Crystal record: Cd3Hg2Te5 (R3m)

The starting structure is that of CdTe (F-43m), with 2/5 of the Cd replaced by Hg in one ordered arrangement.

Structure relaxed by PBE in the program VASP. Relaxed separately: the machine-learned potential PET-OMAD-S.

Computing times, on virtual CPUs of a shared server
Method | k-points | One run
PBE (VASP) | 6×6×1 | 2.6 min on 1 CPU
r2SCAN (VASP) | 6×6×1 | 5 min on 8 CPUs
PET-OMAD-S | n/a | under 1 s on 1 CPU
One run is the wall time to compute the 10-atom cell from scratch, at fixed geometry with those k-points, plus any analysis of its bands, orbitals and charges, which differs between methods.

Property | PBE | PET-OMAD-S
Formation energy (eV/atom) | −0.337 | −0.280
Bulk modulus (GPa) | 35 | n/a
Shear modulus (GPa) | 13 | n/a

At 0 K, PBE finds no imaginary vibration at the zone centre, though PET-OMAD-S finds a vibration that is very soft or unstable.

{"space_group": "R3m (No. 160, hexagonal axes)", "abc_angstrom": [4.695, 4.695, 57.425], "angles": [90, 90, 120], "sites": [["Cd", "3a", 0, 0, 0.9998], ["Cd", "3a", 0, 0, 0.6], ["Cd", "3a", 0, 0, 0.2002], ["Te", "3a", 0, 0, 0.9498], ["Te", "3a", 0, 0, 0.55], ["Te", "3a", 0, 0, 0.1503], ["Te", "3a", 0, 0, 0.7501], ["Te", "3a", 0, 0, 0.3497], ["Hg", "3a", 0, 0, 0.8002], ["Hg", "3a", 0, 0, 0.3999]]}

Cd has 4 Te at 2.87 Å; Hg has 4 Te at 2.87 to 2.88 Å.